Trigonal MgAl2SiO6 from first principles

MgAl2SiO6 was derived from MgAl2SnO6 (R3) by replacing Sn by Si.

How was it computed?
The geometry is from HSE06 (VASP, 520 eV cutoff) under symmetry constraints. Single-point runs followed with RPA@r2SCAN (VASP). Values from r2SCAN (VASP) follow a separate relaxation.

Computing times, on virtual CPUs of a shared Intel Xeon server
Method | k-points | One run
HSE06 (VASP) | 3×3×3 | 3.5 min on 2 CPUs
r2SCAN (VASP) | 7×7×7 | 4.2 min on 1 CPU
LAK (VASP) | 7×7×7 | 4.3 min on 1 CPU
SCAN+rVV10 (VASP) | 7×7×7 | 3.9 min on 1 CPU
r2SCANh (VASP) | 3×3×3 | 3.7 min on 2 CPUs
RPA@r2SCAN (VASP) | n/a | 38 min on 16 CPUs
HSE06+BSE (VASP) | 6×6×6 | 14 min on 16 CPUs
One run is the wall time to compute the 10-atom cell from scratch, at fixed geometry with those k-points, plus any analysis of its bands, orbitals and charges, which differs between methods. Semilocal runs correct the energies, forces and stresses of HSE06 (VASP) and r2SCANh (VASP) for a coarse k-mesh, and a single run's time leaves them out. The time of a method with +BSE in its name includes its semilocal bands and screening, but not the run whose gap it borrows. The RPA's time for a cell covers about twenty starts of its program, on the primitive cell and several k-meshes, which count as one run.

The RPA's numerical error is about 5 meV per atom in a crystal with a clear gap and 15 in one without, or at times three times that, so it doesn't resolve smaller differences. The HSE06 k-mesh is coarse, which can put its gap about 0.05 eV off.

Where are the atoms?
The crystal is trigonal (R3). Its primitive cell in fractional coordinates:
a, b, c = 5.147, 5.147, 5.147 Å; α, β, γ = 55.19°, 55.19°, 55.19°
O 0.5659 0.8694 0.218
O 0.8694 0.218 0.5659
O 0.218 0.5659 0.8694
O 0.4173 0.0946 0.6699
O 0.0946 0.6699 0.4173
O 0.6699 0.4173 0.0946
Mg 0.9991 0.9991 0.9991
Al 0.791 0.791 0.791
Al 0.2853 0.2853 0.2853
Si 0.4847 0.4847 0.4847

What does the calculation predict?
Property | HSE06 | r2SCAN | RPA@r2SCAN
Band gap (eV) | 8.00 | 6.97 | n/a
Formation energy (eV/atom) | −3.007 | −3.165 | −3.195
Volume per atom (Å³) | 8.56 | 8.58 | n/a
Harmonic-mean electron mass (m_e) | 0.387 | 0.396 | n/a
Harmonic-mean hole mass (m_e) | 2.25 | n/a | n/a

In HSE06 the gap is nearly direct; the conduction edge is mainly O s and Al s. Excitons were added by the Bethe-Salpeter equation (HSE06+BSE, in VASP), on PBEsol bands moved rigidly to the gap of HSE06. The equation's k-mesh and limited bands can put its refractive index 5% off, or 10% near the absorption edge. HSE06's gap is often 1 to 3 eV too narrow in a wide-gap crystal, and about 1 eV in a thin film, which puts the excitons too low by as much, and an index up to 15% too high. In HSE06+BSE, the mean refractive index at 589 nm is 1.81.

What is known of its stability?
At 0 K, the machine-learned potential SevenNet-l3i5 finds no imaginary vibration in a supercell of 80 atoms.